MgMn4Se2Te3 (I-4m2)

MgMn4Se2Te3 was modelled from PbCd4Se2Te3 (I-4m2; itself made from CdTe by substitution) by replacing Cd by Mn, then replacing Pb by Mg.

How was it computed?
Structure relaxed by r2SCAN in the program VASP. Also run on that structure: the hybrid HSE06 (VASP). Relaxed separately: PBEsol (VASP).

Computing times, on virtual CPUs of a shared Intel Xeon server
Method | k-points | One run
r2SCAN (VASP) | 8×8×8 | not given
PBEsol (VASP) | 8×8×8 | not given
HSE06 (VASP) | 4×4×4 | not given
PBEsol+DMFT (w2dynamics) | 8×8×8 | 13 min on 16 CPUs
One run is the wall time to compute the 10-atom cell from scratch, at fixed geometry with those k-points, plus any analysis of its bands, orbitals and charges, which differs between methods. DMFT's k-points and times are for primitive cells, which can have fewer atoms, and one run covers its bands and all the iterations of its loop.

Spin-orbit coupling is left out of the properties listed below, though the crystal holds Te. The formation energy's elemental references include antiferromagnetic fcc Mn. The spins were started parallel, and another order may lie lower.

Where are the atoms?
{"space_group": "I-4m2 (No. 119)", "abc_angstrom": [4.404, 4.404, 30.771], "angles": [90, 90, 90], "sites": [["Se", "4f", 0.5, 0, 0.1521], ["Mn", "4e", 0, 0, 0.3035], ["Mn", "4e", 0, 0, 0.1079], ["Te", "4f", 0, 0.5, 0.0549], ["Te", "2c", 0, 0.5, 0.25], ["Mg", "2b", 0, 0, 0.5]]}

Mg has 4 Te at 2.77 Å; Mn has 2 Se at 2.59 and 2 Te at 2.74 to 2.75 Å.

What does the calculation predict?
Property | Method and value
Band gap (eV) | r2SCAN gives 0.85, HSE06 gives 1.81, PBEsol gives 0.00
Formation energy (eV/atom) | r2SCAN gives −0.779, PBEsol gives −0.169
Spin moment per atom (μB) | r2SCAN gives 2.00, HSE06 gives 2.00, PBEsol gives 1.96
Volume per atom (Å³) | r2SCAN gives 29.85, PBEsol gives 28.43
Harmonic-mean electron mass (m_e) | r2SCAN gives 3.112

In r2SCAN the valence edge is mainly Mn d, Te p and Se p; the conduction edge is mainly Mn d. Dynamical mean-field theory (PBEsol+DMFT in w2dynamics; U = 6 eV and J = 0.76 eV on Mn d; a static U of 3 eV on Se p and 2 eV on Te p) describes the paramagnet at 600 K. Such results depend on U and J, and a gap is typically 0.6 eV off. The paramagnet is an insulator, whose gap is set by a wide band with few states. It has a gap of about 2.2 eV and unscreened d moments of up to 4.8 μB.

What is known of its stability?
At 0 K, the machine-learned potential MACE-MPA-0 finds no imaginary vibration in a supercell of 40 atoms.